Relaxed structures: VNi2Zn3

In VNi2Zn3, a fraction x of the Ni atoms was replaced by Fe. Every composition used one cell of 12 atoms with 4 of these sites, and the atoms and the lattice relaxed.

VNi2Zn3 (P4/mmm), relaxed in HSE06:
{"group": "P4/mmm", "cell": {"a": 2.685, "c": 10.298}, "sites": [["Ni", "2g", 0, 0, 0.3436], ["V", "1a", 0, 0, 0], ["Zn", "1d", 0.5, 0.5, 0.5], ["Zn", "2h", 0.5, 0.5, 0.1864]]}

VNi2Zn3 (P4/mmm), relaxed in HISS:
{"group": "P4/mmm", "cell": {"a": 2.676, "c": 10.239}, "sites": [["Ni", "2g", 0, 0, 0.3444], ["V", "1a", 0, 0, 0], ["Zn", "1d", 0.5, 0.5, 0.5], ["Zn", "2h", 0.5, 0.5, 0.1874]]}

V2FeNi3Zn6 (I4mm), spin-polarized, relaxed in PBEsol (doubtful):
{"group": "I4mm", "cell": {"a": 3.679, "c": 21.616}, "sites": [["Fe", "2a", 0, 0, 0.171], ["Ni", "2a", 0, 0, 0.3289], ["Ni", "2a", 0, 0, 0.6715], ["Ni", "2a", 0, 0, 0.8298], ["V", "2a", 0, 0, 0.0004], ["V", "2a", 0, 0, 0.4985], ["Zn", "4b", 0, 0.5, 0.0903], ["Zn", "4b", 0, 0.5, 0.2521], ["Zn", "4b", 0, 0.5, 0.4075]]}

VFeNiZn3 (I4/mmm), spin-polarized, relaxed in PBEsol (doubtful):
{"group": "I4/mmm", "cell": {"a": 3.696, "c": 21.621}, "sites": [["Fe", "4e", 0, 0, 0.1702], ["Ni", "4e", 0, 0, 0.3286], ["V", "2a", 0, 0, 0], ["V", "2b", 0, 0, 0.5], ["Zn", "4d", 0, 0.5, 0.25], ["Zn", "8g", 0, 0.5, 0.0907]]}

V2Fe3NiZn6 (I4mm), spin-polarized, relaxed in PBEsol (doubtful):
{"group": "I4mm", "cell": {"a": 3.625, "c": 22.553}, "sites": [["Fe", "2a", 0, 0, 0.1712], ["Fe", "2a", 0, 0, 0.331], ["Fe", "2a", 0, 0, 0.6697], ["Ni", "2a", 0, 0, 0.8308], ["V", "2a", 0, 0, 0.4981], ["V", "2a", 0, 0, 0.9993], ["Zn", "4b", 0, 0.5, 0.088], ["Zn", "4b", 0, 0.5, 0.2519], ["Zn", "4b", 0, 0.5, 0.4101]]}

VFe2Zn3 (P4/mmm), spin-polarized, relaxed in r2SCAN:
{"group": "P4/mmm", "cell": {"a": 2.55, "c": 11.819}, "sites": [["Fe", "2g", 0, 0, 0.3364], ["V", "1a", 0, 0, 0], ["Zn", "1d", 0.5, 0.5, 0.5], ["Zn", "2h", 0.5, 0.5, 0.1722]]}

VFe2Zn3 (P4/mmm), spin-polarized, relaxed in PBEsol:
{"group": "P4/mmm", "cell": {"a": 2.529, "c": 11.594}, "sites": [["Fe", "2g", 0, 0, 0.3383], ["V", "1a", 0, 0, 0], ["Zn", "1d", 0.5, 0.5, 0.5], ["Zn", "2h", 0.5, 0.5, 0.1755]]}

VFe2Zn3 (P4/mmm), spin-polarized, relaxed in HSE06:
{"group": "P4/mmm", "cell": {"a": 2.602, "c": 12.004}, "sites": [["Fe", "2g", 0, 0, 0.3356], ["V", "1a", 0, 0, 0], ["Zn", "1d", 0.5, 0.5, 0.5], ["Zn", "2h", 0.5, 0.5, 0.1681]]}
